Relaxed structures: CuCl

In CuCl, every Cu atom was replaced by Li or Ag. Each began in the structure of CuCl, and the atoms and the lattice relaxed within its symmetry.

LiCl (F-43m), relaxed in PBEsol (Quantum ESPRESSO):
{"group": "F-43m", "cell": {"a": 5.44}, "sites": [["Cl", "4c", 0.25, 0.25, 0.25], ["Li", "4a", 0, 0, 0]]}
